Relaxed structures: BaCaFe2O6

In BaCaFe2O6, the spins of the Fe atoms were started parallel, alternating in sign from one plane of Fe to the next, or absent. The atoms, the lattice and the sizes of the moments relaxed in each state.

BaCaFe2O6 (P4/mmm), spins ferromagnetic, relaxed in PBEsol (VASP):
{"group": "P4/mmm", "cell": {"a": 3.828, "c": 7.589}, "sites": [["Ba", "1a", 0, 0, 0], ["Ca", "1b", 0, 0, 0.5], ["Fe", "2h", 0.5, 0.5, 0.2581], ["O", "1c", 0.5, 0.5, 0], ["O", "1d", 0.5, 0.5, 0.5], ["O", "4i", 0, 0.5, 0.2667]]}

BaCaFe2O6 (started in P4/mmm), spins alternating (001) planes, relaxed in PBEsol (VASP):
{"group": "P4mm", "cell": {"a": 3.851, "c": 7.528}, "sites": [["Ba", "1a", 0, 0, 0], ["Ca", "1a", 0, 0, 0.5], ["Fe", "1b", 0.5, 0.5, 0.258], ["Fe", "1b", 0.5, 0.5, 0.742], ["O", "1b", 0.5, 0.5, 0.5001], ["O", "1b", 0.5, 0.5, 0.9998], ["O", "2c", 0, 0.5, 0.2667], ["O", "2c", 0, 0.5, 0.7333]]}

BaCaFe2O6 (P4/mmm), no spin, relaxed in PBEsol (VASP) (doubtful):
{"group": "P4/mmm", "cell": {"a": 3.849, "c": 7.259}, "sites": [["Ba", "1a", 0, 0, 0], ["Ca", "1b", 0, 0, 0.5], ["Fe", "2h", 0.5, 0.5, 0.2554], ["O", "1c", 0.5, 0.5, 0], ["O", "1d", 0.5, 0.5, 0.5], ["O", "4i", 0, 0.5, 0.2698]]}
